Relaxed structures: HgZnS2

Biaxial strain was applied to HgZnS2 in the (10-10) plane. Positive strain is tensile. Indices refer to the conventional cell of the ordered crystal (P3m1). The atoms and the rest of the lattice relaxed, so that the only stress is the imposed one.

HgZnS2 (P3m1), -1% biaxial strain in the (10-10) plane, relaxed in PBEsol (VASP):
{"group": "Cm", "cell": {"a": 6.913, "b": 3.909, "c": 6.513, "beta": 90.0}, "sites": [["Hg", "2a", 0.1665, 0.5, 0.4897], ["S", "2a", 0.1639, 0.5, 0.1062], ["S", "2a", 0.3371, 0, 0.6503], ["Zn", "2a", 0.3326, 0, 0.0038]]}

HgZnS2 (P3m1), -0.5% biaxial strain in the (10-10) plane, relaxed in PBEsol (VASP):
{"group": "Cm", "cell": {"a": 6.875, "b": 3.928, "c": 6.546, "beta": 90.0}, "sites": [["Hg", "2a", 0.1666, 0.5, 0.4891], ["S", "2a", 0.1652, 0.5, 0.1069], ["S", "2a", 0.3352, 0, 0.6508], ["Zn", "2a", 0.3329, 0, 0.0032]]}

HgZnS2 (P3m1), +0.5% biaxial strain in the (10-10) plane, relaxed in PBEsol (VASP):
{"group": "Cm", "cell": {"a": 6.801, "b": 3.968, "c": 6.611, "beta": 90.0}, "sites": [["Hg", "2a", 0.3336, 0, 0.5119], ["S", "2a", 0.1688, 0.5, 0.3483], ["S", "2a", 0.3316, 0, 0.8918], ["Zn", "2a", 0.1659, 0.5, 0.998]]}

HgZnS2 (P3m1), +1% biaxial strain in the (10-10) plane, relaxed in PBEsol (VASP):
{"group": "Cm", "cell": {"a": 6.765, "b": 3.988, "c": 6.644, "beta": 90.01}, "sites": [["Hg", "2a", 0.3335, 0, 0.5123], ["S", "2a", 0.1707, 0.5, 0.3479], ["S", "2a", 0.3303, 0, 0.8911], ["Zn", "2a", 0.1655, 0.5, 0.9986]]}

HgZnS2 (P3m1), +1% biaxial strain in the (10-10) plane, other dimensions held, relaxed in PBEsol (VASP):
{"group": "Cm", "cell": {"a": 6.838, "b": 3.988, "c": 6.644, "beta": 90.0}, "sites": [["Hg", "2a", 0.3331, 0, 0.5113], ["S", "2a", 0.1683, 0.5, 0.3488], ["S", "2a", 0.3322, 0, 0.8915], ["Zn", "2a", 0.1665, 0.5, 0.9984]]}
